Relaxed structures: GaBO3

In GaBO3, one Ga atom in 8 was replaced by Mg, Zn or Cd. All runs used one cell of 40 atoms, in which the atoms and the lattice relaxed.

Mg substituting for Ga in GaBO3 (R-3c), 1 in 8, spin-polarized, relaxed in PBEsol (VASP):
{"group": "R-3", "cell": {"a": 9.205, "c": 14.262}, "sites": [["B", "6c", 0, 0, 0.2492], ["B", "18f", 0.0005, 0.5027, 0.7484], ["Ga", "3a", 0, 0, 0], ["Ga", "9d", 0, 0.5, 0.5], ["Ga", "9e", 0, 0.5, 0], ["Mg", "3b", 0, 0, 0.5], ["O", "18f", 0.0004, 0.8501, 0.7512], ["O", "18f", 0.0008, 0.6485, 0.2481], ["O", "18f", 0.014, 0.8332, 0.0828], ["O", "18f", 0.0154, 0.186, 0.5888]]}

Zn substituting for Ga in GaBO3 (R-3c), 1 in 8, spin-polarized, relaxed in PBEsol (VASP):
{"group": "R-3", "cell": {"a": 9.199, "c": 14.262}, "sites": [["B", "6c", 0, 0, 0.2495], ["B", "18f", 0.0007, 0.5014, 0.749], ["Ga", "3a", 0, 0, 0], ["Ga", "9d", 0, 0.5, 0.5], ["Ga", "9e", 0, 0.5, 0], ["O", "18f", 0.0002, 0.8498, 0.7509], ["O", "18f", 0.0006, 0.6494, 0.2487], ["O", "18f", 0.0148, 0.8337, 0.083], ["O", "18f", 0.0156, 0.1868, 0.5873], ["Zn", "3b", 0, 0, 0.5]]}

Cd substituting for Ga in GaBO3 (R-3c), 1 in 8, spin-polarized, relaxed in PBEsol (VASP):
{"group": "R-3", "cell": {"a": 9.257, "c": 14.472}, "sites": [["B", "6c", 0, 0, 0.2477], ["B", "18f", 0.0059, 0.5047, 0.7467], ["Cd", "3b", 0, 0, 0.5], ["Ga", "3a", 0, 0, 0], ["Ga", "9d", 0, 0.5, 0.5], ["Ga", "9e", 0, 0.5, 0], ["O", "18f", 0.0003, 0.1499, 0.2477], ["O", "18f", 0.0017, 0.6479, 0.2464], ["O", "18f", 0.0121, 0.8345, 0.0822], ["O", "18f", 0.0179, 0.195, 0.5946]]}
